Tetragonal Ca2Cu2BiSb from first principles

Ca2Cu2BiSb was built from CaCuBi (F-43m) by making a 1 + 1 superlattice of Bi and Sb (001) planes.

Method
We optimised the atoms and lattice with plane-wave r2SCAN in our DFT code, keeping the symmetry. We then ran the hybrid HSE06 (our DFT code) on the result. For comparison we relaxed it with PBEsol (our DFT code) and the machine-learned potential PET-OMAD-S.

Computing times, on virtual CPUs of a shared AMD EPYC server
Method | k-points | One run
r2SCAN (our DFT code) | 8×8×6 | 60 s on 1 CPU
r2SCAN (VASP) | 8×8×6 | not given
PBEsol (our DFT code) | 8×8×6 | 40 s on 1 CPU
r2SCAN+D4 (VASP) | 8×8×6 | not given
r2SCAN-L (VASP) | 8×8×6 | not given
HSE06 (our DFT code) | 8×8×6 | 66 s on 8 CPUs
PET-OMAD-S | n/a | under 1 s on 1 CPU
One run is the wall time to compute the 6-atom cell from scratch, at fixed geometry with those k-points, plus any analysis of its bands, orbitals and charges, which differs between methods.

Spin-orbit coupling is left out of the properties listed below, though the crystal holds Bi and Sb. The density of states is a broadened average over interpolated bands, and can be 20% or more from the value at the Fermi level itself.

Structure
data_Ca2Cu2BiSb
_symmetry_space_group_name_H-M 'P-4m2'
_symmetry_Int_Tables_number 115
_cell_length_a 4.645
_cell_length_b 4.645
_cell_length_c 6.57
_cell_angle_alpha 90
_cell_angle_beta 90
_cell_angle_gamma 90
loop_
_atom_site_label
_atom_site_fract_x
_atom_site_fract_y
_atom_site_fract_z
Ca1 0 0 0
Ca2 0.5 0.5 0.5
Cu1 0.5 0 0.2411
Sb1 0.5 0.5 0
Bi1 0 0 0.5

Properties
Band gap (eV): r2SCAN gives 0.02, HSE06 gives 0.24, PBEsol gives 0.00
Formation energy (eV/atom): r2SCAN gives −0.636, PBEsol gives −0.558, PET-OMAD-S gives −0.570
Volume per atom (Å³): r2SCAN gives 23.63, PBEsol gives 22.91, PET-OMAD-S gives 22.95
Bulk modulus (GPa): PBEsol gives 59, PET-OMAD-S gives 57
Density of states within 0.4 eV of E_F (states/eV per atom): PBEsol gives 0.09
Shear modulus (GPa): PBEsol gives 37, PET-OMAD-S gives 38
Debye temperature from elasticity (K): PBEsol gives 276, PET-OMAD-S gives 279

The r2SCAN gap is so narrow that the bands may be crossed or inverted.

Stability
At 0 K, PBEsol finds no imaginary vibration at the zone centre.